Relaxed structures: GeSi2N4

Films of GeSi2N4 were cut with (001) or (100) faces. Each has the bulk's composition, and bare surfaces. Indices refer to the conventional cell of the ordered crystal (P21/m). On the hexagonal axes of the simpler crystal in which Si and Ge aren't told apart, (001) is of the type {10-10} and (100) is of the type {10-10}. The in-plane lattice was held at the bulk's, and all atoms relaxed.

The (001) surface of GeSi2N4 (P21/m), 13.6 Å film, relaxed in PBE (GPAW):
28
Lattice="2.994 0 0 0 7.8131 0 0 0 25.3426" pbc="T T F"
N 2.246 0.742 6.888
N 2.246 5.417 6.894
Si 0.749 4.81 7.487
N 0.749 3.119 7.729
Si 2.246 2.117 7.855
Ge 2.246 7.101 7.868
N 0.749 6.319 8.917
N 2.246 1.55 9.541
Ge 0.749 1.501 10.579
Si 0.749 6.169 10.713
N 2.246 5.32 11.157
N 0.749 7.706 11.528
N 0.749 2.987 11.706
Si 2.246 3.827 12.085
Si 0.749 0.155 13.258
N 2.246 0.995 13.636
N 2.246 4.089 13.814
N 0.749 6.475 14.185
Si 2.246 5.627 14.63
Ge 2.246 2.481 14.764
N 0.749 2.432 15.801
N 2.246 5.477 16.426
Si 0.749 1.865 17.488
Ge 0.749 4.695 17.475
N 2.246 0.863 17.613
Si 2.246 6.986 17.856
N 0.749 6.379 18.449
N 0.749 3.241 18.454

The (100) surface of GeSi2N4 (P21/m), 13.5 Å film, relaxed in PBE (GPAW):
28
Lattice="2.994 0 0 0 7.8503 0 0 0 25.9692" pbc="T T F"
N 0.749 5.199 6.456
Si 2.246 5.151 7.156
N 0.749 0.971 8.206
Ge 2.246 1.995 8.463
N 2.246 3.792 8.459
N 2.246 6.412 8.59
Si 0.749 7.193 8.952
Si 2.246 4.138 10.134
N 2.246 2.317 10.587
N 0.749 7.55 10.721
N 0.749 4.764 10.852
Ge 0.749 1.434 11.326
Si 0.749 6.221 11.831
N 2.246 6.228 12.786
N 0.749 1.51 13.183
Si 2.246 1.517 14.138
Ge 2.246 6.303 14.643
N 2.246 2.974 15.118
N 2.246 0.187 15.248
N 0.749 5.421 15.383
Si 0.749 3.6 15.836
Si 2.246 0.545 17.017
N 0.749 1.326 17.379
N 0.749 3.946 17.51
Ge 0.749 5.743 17.506
N 2.246 6.767 17.763
Si 0.749 2.587 18.813
N 2.246 2.539 19.513
